Crystal record: MoNi5 (Cmmm)

MoNi5 was derived from WNi5 (Cmmm) by replacing W by Mo.

Our DFT code relaxed the cell in r2SCAN, with our DFT code's soft PAW datasets, plane waves to 500 eV, Gaussian smearing of 0.1 eV. A copy was also relaxed with the hybrid HSE06 (our DFT code), PBEsol (our DFT code) and the machine-learned potential MACE-MPA-0.

Computing times, on virtual CPUs of a shared AMD EPYC server
Method | k-points | One run
r2SCAN (our DFT code) | 11×11×10 | 70 s on 1 CPU
PBEsol (our DFT code) | 11×11×10 | 64 s on 1 CPU
OFR2 (VASP) | 11×11×10 | not given
r2SCAN+rVV10 (our DFT code) | 11×11×10 | 45 s on 1 CPU
HSE06 (our DFT code) | 9×9×8 | 47 s on 6 CPUs
MACE-MPA-0 | n/a | under 1 s on 1 CPU
One run is the wall time to compute the 6-atom cell from scratch, at fixed geometry with those k-points, plus any analysis of its bands, orbitals and charges, which differs between methods.

The properties listed below are for a state with no moment on Ni. HSE06 tends to make a metal's bands too wide and its moments too large, so a GGA is often nearer to measurement. The density of states is a broadened average over interpolated bands, and can be 20% or more from the value at the Fermi level itself.

Property | r2SCAN | HSE06 | PBEsol | MACE-MPA-0
Formation energy (eV/atom) | 0.007 | 0.152 | −0.064 | −0.048
Volume per atom (Å³) | 11.20 | 11.15 | 11.10 | 11.61
Bulk modulus (GPa) | n/a | n/a | 244 | 204
Density of states at E_F (states/eV per atom) | 0.88 | 0.45 | 0.91 | n/a
Shear modulus (GPa) | n/a | n/a | 107 | 94
Debye temperature from elasticity (K) | n/a | n/a | 496 | 468
Highest phonon at Γ (cm⁻¹) | 271 | n/a | 274 | 232

It has no band gap in r2SCAN, and the states at the Fermi level are mainly Ni d. It has none in HSE06 either.

At 0 K, r2SCAN finds no imaginary vibration at the zone centre.

The crystal is orthorhombic (Cmmm). Its primitive cell in POSCAR format:
MoNi5
1.0
1.7829 -5.2689 0
1.7829 5.2689 0
0 0 3.5774
Ni Mo
5 1
Direct
0.5 0.5 0.5
0.6639 0.3361 0
0.3361 0.6639 0
0.8318 0.1682 0.5
0.1682 0.8318 0.5
0 0 0